Relaxed structures: CaFe2As2

In CaFe2As2, every Fe atom was replaced by Ni, Mo or Pd. Each began in the structure of CaFe2As2, and the atoms and the lattice relaxed within its symmetry.

CaFe2As2 (I4/mmm), relaxed in PBEsol (VASP):
{"group": "I4/mmm", "cell": {"a": 3.936, "c": 10.196}, "sites": [["As", "4e", 0, 0, 0.1368], ["Ca", "2b", 0, 0, 0.5], ["Fe", "4d", 0, 0.5, 0.25]]}

CaFe2As2 (I4/mmm), relaxed in LDA (ABINIT):
{"group": "I4/mmm", "cell": {"a": 3.889, "c": 10.074}, "sites": [["As", "4e", 0, 0, 0.1362], ["Ca", "2b", 0, 0, 0.5], ["Fe", "4d", 0, 0.5, 0.25]]}

CaFe2As2 (I4/mmm), relaxed in vdW-DF (SIESTA):
{"group": "I4/mmm", "cell": {"a": 4.043, "c": 10.856}, "sites": [["As", "4e", 0, 0, 0.1383], ["Ca", "2b", 0, 0, 0.5], ["Fe", "4d", 0, 0.5, 0.25]]}

CaNi2As2 (I4/mmm), relaxed in LDA (ABINIT):
{"group": "I4/mmm", "cell": {"a": 3.981, "c": 9.745}, "sites": [["As", "4e", 0, 0, 0.1305], ["Ca", "2b", 0, 0, 0.5], ["Ni", "4d", 0, 0.5, 0.25]]}

CaNi2As2 (I4/mmm), relaxed in vdW-DF (SIESTA):
{"group": "I4/mmm", "cell": {"a": 4.173, "c": 10.338}, "sites": [["As", "4e", 0, 0, 0.1323], ["Ca", "2b", 0, 0, 0.5], ["Ni", "4d", 0, 0.5, 0.25]]}

CaMo2As2 (I4/mmm), unstable to distortion according to a learned potential, relaxed in LDA (ABINIT):
{"group": "I4/mmm", "cell": {"a": 3.77, "c": 13.338}, "sites": [["As", "4e", 0, 0, 0.1193], ["Ca", "2b", 0, 0, 0.5], ["Mo", "4d", 0, 0.5, 0.25]]}

CaMo2As2 (I4/mmm), unstable to distortion according to a learned potential, relaxed in vdW-DF (SIESTA):
{"group": "I4/mmm", "cell": {"a": 3.878, "c": 14.124}, "sites": [["As", "4e", 0, 0, 0.1207], ["Ca", "2b", 0, 0, 0.5], ["Mo", "4d", 0, 0.5, 0.25]]}

CaPd2As2 (I4/mmm), unstable to distortion according to a learned potential, relaxed in LDA (ABINIT):
{"group": "I4/mmm", "cell": {"a": 4.232, "c": 10.041}, "sites": [["As", "4e", 0, 0, 0.1208], ["Ca", "2b", 0, 0, 0.5], ["Pd", "4d", 0, 0.5, 0.25]]}

CaPd2As2 (I4/mmm), unstable to distortion according to a learned potential, relaxed in vdW-DF (SIESTA):
{"group": "I4/mmm", "cell": {"a": 4.464, "c": 10.484}, "sites": [["As", "4e", 0, 0, 0.1215], ["Ca", "2b", 0, 0, 0.5], ["Pd", "4d", 0, 0.5, 0.25]]}

CaPd2As2 (I4/mmm), held on the lattice of CaFe2As2, relaxed in PBEsol (VASP):
{"group": "I4/mmm", "cell": {"a": 3.937, "c": 10.195}, "sites": [["As", "4e", 0, 0, 0.1124], ["Ca", "2b", 0, 0, 0.5], ["Pd", "4d", 0, 0.5, 0.25]]}

CaPd2As2 (I4/mmm), held on the lattice of CaFe2As2, relaxed in LDA (ABINIT):
{"group": "I4/mmm", "cell": {"a": 3.889, "c": 10.071}, "sites": [["As", "4e", 0, 0, 0.1117], ["Ca", "2b", 0, 0, 0.5], ["Pd", "4d", 0, 0.5, 0.25]]}

CaPd2As2 (I4/mmm), held on the lattice of CaFe2As2, relaxed in vdW-DF (SIESTA):
{"group": "I4/mmm", "cell": {"a": 4.043, "c": 10.844}, "sites": [["As", "4e", 0, 0, 0.1106], ["Ca", "2b", 0, 0, 0.5], ["Pd", "4d", 0, 0.5, 0.25]]}
